Relaxed structures: Ti2TaSn

In Ti2TaSn, every Sn atom was replaced by Al, Ge or Cd. Each began in the structure of Ti2TaSn, and the atoms and the lattice relaxed within its symmetry.

Ti2TaSn (Fm-3m), relaxed in PBEsol (our DFT code):
{"group": "Fm-3m", "cell": {"a": 6.514}, "sites": [["Sn", "4b", 0, 0, 0.5], ["Ta", "4a", 0, 0, 0], ["Ti", "8c", 0.25, 0.25, 0.25]]}

Ti2TaSn (Fm-3m), relaxed in rVV10 (Quantum ESPRESSO):
{"group": "Fm-3m", "cell": {"a": 6.607}, "sites": [["Sn", "4b", 0, 0, 0.5], ["Ta", "4a", 0, 0, 0], ["Ti", "8c", 0.25, 0.25, 0.25]]}

Ti2TaSn (Fm-3m), relaxed in LAK (VASP):
{"group": "Fm-3m", "cell": {"a": 6.657}, "sites": [["Sn", "4b", 0, 0, 0.5], ["Ta", "4a", 0, 0, 0], ["Ti", "8c", 0.25, 0.25, 0.25]]}

Ti2TaSn (Fm-3m), relaxed in MS-B86bl (VASP):
{"group": "Fm-3m", "cell": {"a": 6.565}, "sites": [["Sn", "4b", 0, 0, 0.5], ["Ta", "4a", 0, 0, 0], ["Ti", "8c", 0.25, 0.25, 0.25]]}

Ti2TaAl (Fm-3m), relaxed in PBEsol (our DFT code):
{"group": "Fm-3m", "cell": {"a": 6.391}, "sites": [["Al", "4b", 0, 0, 0.5], ["Ta", "4a", 0, 0, 0], ["Ti", "8c", 0.25, 0.25, 0.25]]}

Ti2TaAl (Fm-3m), relaxed in rVV10 (Quantum ESPRESSO):
{"group": "Fm-3m", "cell": {"a": 6.474}, "sites": [["Al", "4b", 0, 0, 0.5], ["Ta", "4a", 0, 0, 0], ["Ti", "8c", 0.25, 0.25, 0.25]]}

Ti2TaAl (Fm-3m), relaxed in LAK (VASP):
{"group": "Fm-3m", "cell": {"a": 6.507}, "sites": [["Al", "4b", 0, 0, 0.5], ["Ta", "4a", 0, 0, 0], ["Ti", "8c", 0.25, 0.25, 0.25]]}

Ti2TaAl (Fm-3m), relaxed in MS-B86bl (VASP):
{"group": "Fm-3m", "cell": {"a": 6.447}, "sites": [["Al", "4b", 0, 0, 0.5], ["Ta", "4a", 0, 0, 0], ["Ti", "8c", 0.25, 0.25, 0.25]]}

Ti2TaGe (Fm-3m), relaxed in PBEsol (our DFT code):
{"group": "Fm-3m", "cell": {"a": 6.307}, "sites": [["Ge", "4b", 0, 0, 0.5], ["Ta", "4a", 0, 0, 0], ["Ti", "8c", 0.25, 0.25, 0.25]]}

Ti2TaGe (Fm-3m), relaxed in rVV10 (Quantum ESPRESSO):
{"group": "Fm-3m", "cell": {"a": 6.396}, "sites": [["Ge", "4b", 0, 0, 0.5], ["Ta", "4a", 0, 0, 0], ["Ti", "8c", 0.25, 0.25, 0.25]]}

Ti2TaGe (Fm-3m), relaxed in LAK (VASP):
{"group": "Fm-3m", "cell": {"a": 6.431}, "sites": [["Ge", "4b", 0, 0, 0.5], ["Ta", "4a", 0, 0, 0], ["Ti", "8c", 0.25, 0.25, 0.25]]}

Ti2TaGe (Fm-3m), relaxed in MS-B86bl (VASP):
{"group": "Fm-3m", "cell": {"a": 6.361}, "sites": [["Ge", "4b", 0, 0, 0.5], ["Ta", "4a", 0, 0, 0], ["Ti", "8c", 0.25, 0.25, 0.25]]}

Ti2TaCd (Fm-3m), relaxed in PBEsol (our DFT code):
{"group": "Fm-3m", "cell": {"a": 6.496}, "sites": [["Cd", "4b", 0, 0, 0.5], ["Ta", "4a", 0, 0, 0], ["Ti", "8c", 0.25, 0.25, 0.25]]}

Ti2TaCd (Fm-3m), relaxed in rVV10 (Quantum ESPRESSO):
{"group": "Fm-3m", "cell": {"a": 6.602}, "sites": [["Cd", "4b", 0, 0, 0.5], ["Ta", "4a", 0, 0, 0], ["Ti", "8c", 0.25, 0.25, 0.25]]}

Ti2TaCd (Fm-3m), relaxed in LAK (VASP):
{"group": "Fm-3m", "cell": {"a": 6.677}, "sites": [["Cd", "4b", 0, 0, 0.5], ["Ta", "4a", 0, 0, 0], ["Ti", "8c", 0.25, 0.25, 0.25]]}

Ti2TaCd (Fm-3m), relaxed in MS-B86bl (VASP):
{"group": "Fm-3m", "cell": {"a": 6.56}, "sites": [["Cd", "4b", 0, 0, 0.5], ["Ta", "4a", 0, 0, 0], ["Ti", "8c", 0.25, 0.25, 0.25]]}

Ti2TaGe (Fm-3m), held on the lattice of Ti2TaSn, relaxed in r2SCAN (our DFT code):
{"group": "Fm-3m", "cell": {"a": 6.567}, "sites": [["Ge", "4b", 0, 0, 0.5], ["Ta", "4a", 0, 0, 0], ["Ti", "8c", 0.25, 0.25, 0.25]]}

Ti2TaGe (Fm-3m), held on the lattice of Ti2TaSn, relaxed in PBEsol (our DFT code):
{"group": "Fm-3m", "cell": {"a": 6.514}, "sites": [["Ge", "4b", 0, 0, 0.5], ["Ta", "4a", 0, 0, 0], ["Ti", "8c", 0.25, 0.25, 0.25]]}

Ti2TaGe (Fm-3m), held on the lattice of Ti2TaSn, relaxed in rVV10 (Quantum ESPRESSO):
{"group": "Fm-3m", "cell": {"a": 6.607}, "sites": [["Ge", "4b", 0, 0, 0.5], ["Ta", "4a", 0, 0, 0], ["Ti", "8c", 0.25, 0.25, 0.25]]}

Ti2TaGe (Fm-3m), held on the lattice of Ti2TaSn, relaxed in LAK (VASP):
{"group": "Fm-3m", "cell": {"a": 6.657}, "sites": [["Ge", "4b", 0, 0, 0.5], ["Ta", "4a", 0, 0, 0], ["Ti", "8c", 0.25, 0.25, 0.25]]}

Ti2TaGe (Fm-3m), held on the lattice of Ti2TaSn, relaxed in MS-B86bl (VASP):
{"group": "Fm-3m", "cell": {"a": 6.565}, "sites": [["Ge", "4b", 0, 0, 0.5], ["Ta", "4a", 0, 0, 0], ["Ti", "8c", 0.25, 0.25, 0.25]]}
